Relaxed structures: BeCdO2

A uniaxial stress strained BeCdO2 along [100]. Positive strain is tensile. Indices refer to the conventional cell of the ordered crystal (I-42d). The atoms and the rest of the lattice relaxed, so that the only stress is the imposed one.

BeCdO2 (I-42d), relaxed in SCAN+rVV10 (VASP):
{"group": "I-42d", "cell": {"a": 4.646, "c": 7.652}, "sites": [["Be", "4b", 0, 0, 0.5], ["Cd", "4a", 0, 0, 0], ["O", "8d", 0.1489, 0.75, 0.625]]}

BeCdO2 (I-42d), -2% uniaxial strain along [100], relaxed in r2SCAN (VASP):
{"group": "I2_12_12_1", "cell": {"a": 4.572, "b": 4.671, "c": 7.811}, "sites": [["Be", "4c", 0, 0.25, 0.1246], ["Cd", "4c", 0, 0.25, 0.6253], ["O", "4a", 0.1481, 0, 0.25], ["O", "4b", 0.25, 0.3995, 0]]}

BeCdO2 (I-42d), -2% uniaxial strain along [100], relaxed in PBEsol (Quantum ESPRESSO):
{"group": "I2_12_12_1", "cell": {"a": 4.537, "b": 4.64, "c": 7.871}, "sites": [["Be", "4c", 0, 0.25, 0.1248], ["Cd", "4c", 0, 0.25, 0.6252], ["O", "4a", 0.1492, 0, 0.25], ["O", "4b", 0.25, 0.4008, 0]]}

BeCdO2 (I-42d), -2% uniaxial strain along [100], relaxed in SCAN+rVV10 (VASP):
{"group": "I2_12_12_1", "cell": {"a": 4.553, "b": 4.659, "c": 7.766}, "sites": [["Be", "4c", 0, 0.25, 0.1246], ["Cd", "4c", 0, 0.25, 0.6254], ["O", "4a", 0.1476, 0, 0.25], ["O", "4b", 0.25, 0.3992, 0]]}

BeCdO2 (I-42d), -1% uniaxial strain along [100], relaxed in r2SCAN (VASP):
{"group": "I2_12_12_1", "cell": {"a": 4.619, "b": 4.668, "c": 7.746}, "sites": [["Be", "4c", 0, 0.25, 0.1248], ["Cd", "4c", 0, 0.25, 0.6252], ["O", "4a", 0.1487, 0, 0.25], ["O", "4b", 0.25, 0.3994, 0]]}

BeCdO2 (I-42d), -1% uniaxial strain along [100], relaxed in PBEsol (Quantum ESPRESSO):
{"group": "I2_12_12_1", "cell": {"a": 4.583, "b": 4.634, "c": 7.81}, "sites": [["Be", "4c", 0, 0.25, 0.1249], ["Cd", "4c", 0, 0.25, 0.6251], ["O", "4a", 0.1498, 0, 0.25], ["O", "4b", 0.25, 0.4006, 0]]}

BeCdO2 (I-42d), -1% uniaxial strain along [100], relaxed in SCAN+rVV10 (VASP):
{"group": "I2_12_12_1", "cell": {"a": 4.6, "b": 4.653, "c": 7.708}, "sites": [["Be", "4c", 0, 0.25, 0.1248], ["Cd", "4c", 0, 0.25, 0.6252], ["O", "4a", 0.1483, 0, 0.25], ["O", "4b", 0.25, 0.399, 0]]}

BeCdO2 (I-42d), +1% uniaxial strain along [100], relaxed in r2SCAN (VASP):
{"group": "I2_12_12_1", "cell": {"a": 4.665, "b": 4.712, "c": 7.61}, "sites": [["Be", "4c", 0, 0.25, 0.1248], ["Cd", "4c", 0, 0.25, 0.6252], ["O", "4a", 0.1493, 0.5, 0.25], ["O", "4b", 0.25, 0.1002, 0]]}

BeCdO2 (I-42d), +1% uniaxial strain along [100], relaxed in PBEsol (Quantum ESPRESSO):
{"group": "I2_12_12_1", "cell": {"a": 4.627, "b": 4.676, "c": 7.684}, "sites": [["Be", "4c", 0, 0.25, 0.1249], ["Cd", "4c", 0, 0.25, 0.6251], ["O", "4a", 0.1504, 0.5, 0.25], ["O", "4b", 0.25, 0.099, 0]]}

BeCdO2 (I-42d), +1% uniaxial strain along [100], relaxed in SCAN+rVV10 (VASP):
{"group": "I2_12_12_1", "cell": {"a": 4.642, "b": 4.693, "c": 7.589}, "sites": [["Be", "4c", 0, 0.25, 0.1248], ["Cd", "4c", 0, 0.25, 0.6253], ["O", "4a", 0.1489, 0.5, 0.25], ["O", "4b", 0.25, 0.1005, 0]]}

BeCdO2 (I-42d), +2% uniaxial strain along [100], relaxed in r2SCAN (VASP):
{"group": "I2_12_12_1", "cell": {"a": 4.666, "b": 4.759, "c": 7.54}, "sites": [["Be", "4c", 0, 0.25, 0.1245], ["Cd", "4c", 0, 0.25, 0.6254], ["O", "4a", 0.1494, 0.5, 0.25], ["O", "4b", 0.25, 0.0998, 0]]}

BeCdO2 (I-42d), +2% uniaxial strain along [100], relaxed in PBEsol (Quantum ESPRESSO):
{"group": "I2_12_12_1", "cell": {"a": 4.626, "b": 4.722, "c": 7.619}, "sites": [["Be", "4c", 0, 0.25, 0.1247], ["Cd", "4c", 0, 0.25, 0.6252], ["O", "4a", 0.1504, 0.5, 0.25], ["O", "4b", 0.25, 0.0986, 0]]}

BeCdO2 (I-42d), +2% uniaxial strain along [100], relaxed in SCAN+rVV10 (VASP):
{"group": "I2_12_12_1", "cell": {"a": 4.644, "b": 4.739, "c": 7.505}, "sites": [["Be", "4c", 0, 0.25, 0.1244], ["Cd", "4c", 0, 0.25, 0.6267], ["O", "4a", 0.1484, 0.5, 0.25], ["O", "4b", 0.25, 0.0999, 0]]}

BeCdO2 (I-42d), +2% uniaxial strain along [100], other dimensions held, relaxed in r2SCAN (VASP):
{"group": "I2_12_12_1", "cell": {"a": 4.665, "b": 4.759, "c": 7.679}, "sites": [["Be", "4c", 0, 0.25, 0.1245], ["Cd", "4c", 0, 0.25, 0.6254], ["O", "4a", 0.1497, 0.5, 0.25], ["O", "4b", 0.25, 0.0995, 0]]}

BeCdO2 (I-42d), +2% uniaxial strain along [100], other dimensions held, relaxed in PBEsol (Quantum ESPRESSO):
{"group": "I2_12_12_1", "cell": {"a": 4.63, "b": 4.722, "c": 7.748}, "sites": [["Be", "4c", 0, 0.25, 0.1247], ["Cd", "4c", 0, 0.25, 0.6252], ["O", "4a", 0.1507, 0.5, 0.25], ["O", "4b", 0.25, 0.0983, 0]]}

BeCdO2 (I-42d), +2% uniaxial strain along [100], other dimensions held, relaxed in SCAN+rVV10 (VASP):
{"group": "I2_12_12_1", "cell": {"a": 4.646, "b": 4.739, "c": 7.652}, "sites": [["Be", "4c", 0, 0.25, 0.1245], ["Cd", "4c", 0, 0.25, 0.6254], ["O", "4a", 0.1493, 0.5, 0.25], ["O", "4b", 0.25, 0.0998, 0]]}
